Monoclinic BiRhCl6 from first principles

BiRhCl6 was modelled from BiRhBr6 (C2) by replacing Br by Cl.

How was it computed?
Our DFT code relaxed the cell in r2SCAN+D3(BJ), with our DFT code's soft PAW datasets, plane waves to 500 eV, Gaussian smearing of 0.02 eV. That geometry also served for the hybrid RS-DDH+SOC (our DFT code). A copy was also relaxed with the hybrid HSE06+D3(BJ) (our DFT code) and rVV10 (our DFT code).

Computing times, on virtual CPUs of a shared AMD EPYC server
Method | k-points | One run
r2SCAN+D3(BJ) (our DFT code) | 5×5×4 | 93 s on 1 CPU
rVV10 (our DFT code) | 5×5×4 | 47 s on 1 CPU
r2SCAN (VASP) | 5×5×4 | not given
rMGGAC (VASP) | 5×5×4 | not given
RS-DDH+SOC (our DFT code) | 3×3×3 | 6.3 min on 2 CPUs
HSE06+D3(BJ) (our DFT code) | 3×3×3 | 82 s on 1 CPU
PBEsol+DMFT (w2dynamics) | 6×6×6 | not given
One run is the wall time to compute the 8-atom cell from scratch, at fixed geometry with those k-points, plus any analysis of its bands, orbitals and charges, which differs between methods. One run of RS-DDH+SOC (our DFT code) leaves out the run for its permittivity. Semilocal runs correct the energies, forces and stresses of HSE06+D3(BJ) (our DFT code) for a coarse k-mesh, and a single run's time leaves them out. DMFT's k-points and times are for primitive cells, which can have fewer atoms, and one run covers its bands and all the iterations of its loop.

HSE06+D3(BJ) (our DFT code): In tests on layered crystals, this functional made a layer's own lattice about 1% too small, and put the layers about 3% too close. RS-DDH is a range-separated dielectric-dependent hybrid on PBE, with a quarter of exact exchange within the Thomas-Fermi range and a share 1/ε∞ beyond it. By the cell's electronic permittivity in r2SCAN, 1/ε∞ is 24.3%. The HSE06+D3(BJ) k-mesh is coarse, which can put its gap about 0.05 eV off.

What does the calculation predict?
Property | r2SCAN+D3(BJ) | HSE06+D3(BJ) | rVV10 | RS-DDH+SOC
Band gap (eV) | 1.64 | 2.70 | 1.22 | 3.30
Formation energy (eV/atom) | −1.029 | −0.978 | −0.981 | n/a
Volume per atom (Å³) | 26.65 | 25.88 | 26.83 | n/a
Harmonic-mean electron mass (m_e) | 1.665 | 1.453 | 1.454 | n/a
Harmonic-mean hole mass (m_e) | n/a | 2.04 | n/a | n/a
Highest TO phonon at Γ (cm⁻¹) | 311 | 325 | 294 | n/a

In r2SCAN+D3(BJ) the gap is indirect; the valence edge is mainly Cl p and Rh d; the conduction edge is mainly Rh d and Cl p. Dynamical mean-field theory (PBEsol+DMFT in w2dynamics; U = 4.5 eV and J = 0.67 eV on Rh d; a static U of 4 eV on Cl p) describes the paramagnet at 600 K. Such results depend on U and J, and a gap is typically 0.6 eV off. The paramagnet is an insulator, whose states are 51% Rh d just below the gap and 55% just above. It has a gap of about 1.8 eV and no large unscreened d moment.

What is known of its stability?
At 0 K, r2SCAN+D3(BJ) finds it unstable, with imaginary vibration at the zone centre (down to 42i cm⁻¹).

Where are the atoms?
Monoclinic, C2 (No. 5), with a = 6.510 Å, b = 11.308 Å, c = 6.186 Å, β = 110.6°
Cl 4c (0.283, 0.1696, 0.234), 4c (0.227, 0.8109, 0.246), 4c (0.223, 0.5204, 0.243)
Rh 2a (0, 0.6670, 0)
Bi 2a (0, 0.9991, 0)

Bi has 6 Cl at 2.71 to 2.73 Å; Rh has 6 Cl at 2.35 to 2.36 Å.